Relaxed structures: Sc2InAlO6

In Sc2InAlO6 at 16 GPa, every In atom was replaced by Y, Lu or Bi. Each began in the structure of Sc2InAlO6, and the atoms and the lattice relaxed at 16 GPa within its symmetry.

Sc2BiAlO6 (P-6m2), at 16 GPa, relaxed in LDA (VASP) (doubtful):
{"group": "P-6m2", "cell": {"a": 3.445, "c": 11.185}, "sites": [["Al", "1a", 0, 0, 0], ["Bi", "1d", "1/3", "2/3", 0.5], ["O", "1e", "2/3", "1/3", 0], ["O", "1f", "2/3", "1/3", 0.5], ["O", "2g", 0, 0, 0.154], ["O", "2h", "1/3", "2/3", 0.2979], ["Sc", "2i", "2/3", "1/3", 0.221]]}
